Relaxed structures: BeSiN2

Biaxial strain was applied to BeSiN2 in the (010) plane. Positive strain is tensile. The atoms and the rest of the lattice relaxed, so that the only stress is the imposed one.

BeSiN2 (Pna21), relaxed in HSE06 (VASP):
{"group": "Pna2_1", "cell": {"a": 4.961, "b": 5.729, "c": 4.66}, "sites": [["Be", "4a", 0.083, 0.1252, 0.9997], ["N", "4a", 0.0792, 0.6222, 0.374], ["N", "4a", 0.0845, 0.128, 0.3791], ["Si", "4a", 0.0853, 0.6251, 0.9992]]}

BeSiN2 (Pna21), -0.5% biaxial strain in the (010) plane, relaxed in HSE06 (VASP):
{"group": "Pna2_1", "cell": {"a": 4.937, "b": 5.741, "c": 4.637}, "sites": [["Be", "4a", 0.083, 0.1252, 0.9997], ["N", "4a", 0.0789, 0.6223, 0.3746], ["N", "4a", 0.0834, 0.1279, 0.3788], ["Si", "4a", 0.0854, 0.6251, 0.9989]]}

BeSiN2 (Pna21), -0.5% biaxial strain in the (010) plane, relaxed in PBEsol (VASP):
{"group": "Pna2_1", "cell": {"a": 4.951, "b": 5.757, "c": 4.652}, "sites": [["Be", "4a", 0.083, 0.1252, 0.9998], ["N", "4a", 0.0796, 0.6231, 0.3754], ["N", "4a", 0.0826, 0.127, 0.3778], ["Si", "4a", 0.0856, 0.6251, 0.9989]]}

BeSiN2 (Pna21), -0.5% biaxial strain in the (010) plane, relaxed in r2SCAN (VASP):
{"group": "Pna2_1", "cell": {"a": 4.949, "b": 5.758, "c": 4.653}, "sites": [["Be", "4a", 0.083, 0.1253, 0.9997], ["N", "4a", 0.0786, 0.6219, 0.374], ["N", "4a", 0.084, 0.1283, 0.3792], ["Si", "4a", 0.0851, 0.6251, 0.9991]]}

BeSiN2 (Pna21), -1% biaxial strain in the (010) plane, relaxed in HSE06 (VASP):
{"group": "Pna2_1", "cell": {"a": 4.912, "b": 5.755, "c": 4.613}, "sites": [["Be", "4a", 0.083, 0.1252, 0.9997], ["N", "4a", 0.0786, 0.6223, 0.3752], ["N", "4a", 0.0824, 0.1278, 0.3786], ["Si", "4a", 0.0855, 0.625, 0.9985]]}

BeSiN2 (Pna21), -1% biaxial strain in the (010) plane, relaxed in PBEsol (VASP):
{"group": "Pna2_1", "cell": {"a": 4.926, "b": 5.771, "c": 4.629}, "sites": [["Be", "4a", 0.0829, 0.1252, 0.9998], ["N", "4a", 0.0793, 0.6231, 0.376], ["N", "4a", 0.0815, 0.1269, 0.3777], ["Si", "4a", 0.0857, 0.625, 0.9985]]}

BeSiN2 (Pna21), -1% biaxial strain in the (010) plane, relaxed in r2SCAN (VASP):
{"group": "Pna2_1", "cell": {"a": 4.924, "b": 5.771, "c": 4.629}, "sites": [["Be", "4a", 0.083, 0.1253, 0.9997], ["N", "4a", 0.0783, 0.622, 0.3746], ["N", "4a", 0.0829, 0.1282, 0.3789], ["Si", "4a", 0.0851, 0.625, 0.9987]]}

BeSiN2 (Pna21), -1.5% biaxial strain in the (010) plane, relaxed in HSE06 (VASP):
{"group": "Pna2_1", "cell": {"a": 4.887, "b": 5.769, "c": 4.59}, "sites": [["Be", "4a", 0.083, 0.1252, 0.9996], ["N", "4a", 0.0782, 0.6223, 0.3758], ["N", "4a", 0.0813, 0.1278, 0.3784], ["Si", "4a", 0.0856, 0.625, 0.9982]]}

BeSiN2 (Pna21), -1.5% biaxial strain in the (010) plane, relaxed in PBEsol (VASP):
{"group": "Pna2_1", "cell": {"a": 4.901, "b": 5.786, "c": 4.606}, "sites": [["Be", "4a", 0.0829, 0.1252, 0.9997], ["N", "4a", 0.0788, 0.6232, 0.3766], ["N", "4a", 0.0804, 0.1269, 0.3775], ["Si", "4a", 0.0858, 0.625, 0.9982]]}

BeSiN2 (Pna21), -1.5% biaxial strain in the (010) plane, relaxed in r2SCAN (VASP):
{"group": "Pna2_1", "cell": {"a": 4.899, "b": 5.785, "c": 4.606}, "sites": [["Be", "4a", 0.083, 0.1253, 0.9997], ["N", "4a", 0.0779, 0.622, 0.3752], ["N", "4a", 0.0818, 0.1281, 0.3787], ["Si", "4a", 0.0853, 0.625, 0.9984]]}

BeSiN2 (Pna21), -1.5% biaxial strain in the (010) plane, other dimensions held, relaxed in HSE06 (VASP):
{"group": "Pna2_1", "cell": {"a": 4.887, "b": 5.728, "c": 4.59}, "sites": [["Be", "4a", 0.0829, 0.1252, 0.9997], ["N", "4a", 0.079, 0.6228, 0.3758], ["N", "4a", 0.0816, 0.1273, 0.3781], ["Si", "4a", 0.0858, 0.625, 0.9985]]}

BeSiN2 (Pna21), -1.5% biaxial strain in the (010) plane, other dimensions held, relaxed in PBEsol (VASP):
{"group": "Pna2_1", "cell": {"a": 4.901, "b": 5.744, "c": 4.606}, "sites": [["Be", "4a", 0.0828, 0.1252, 0.9998], ["N", "4a", 0.0796, 0.6236, 0.3766], ["N", "4a", 0.0808, 0.1264, 0.3772], ["Si", "4a", 0.0861, 0.625, 0.9985]]}

BeSiN2 (Pna21), -1.5% biaxial strain in the (010) plane, other dimensions held, relaxed in r2SCAN (VASP):
{"group": "Pna2_1", "cell": {"a": 4.899, "b": 5.746, "c": 4.606}, "sites": [["Be", "4a", 0.0828, 0.1253, 0.9997], ["N", "4a", 0.0787, 0.6224, 0.3752], ["N", "4a", 0.0821, 0.1277, 0.3784], ["Si", "4a", 0.0855, 0.625, 0.9987]]}
